Relaxed structures: KO3Cl

In KO3Cl, every K atom was replaced by Li or Cs. Each began in the structure of KO3Cl, and the atoms and the lattice relaxed within its symmetry.

KO3Cl (Pnma), relaxed in PBEsol (VASP):
{"group": "Pnma", "cell": {"a": 13.327, "b": 5.599, "c": 4.626}, "sites": [["Cl", "4c", 0.0876, 0.75, 0.9624], ["K", "4c", 0.1471, 0.25, 0.5004], ["O", "4c", 0.0559, 0.75, 0.652], ["O", "8d", 0.1533, 0.5353, 0.0034]]}
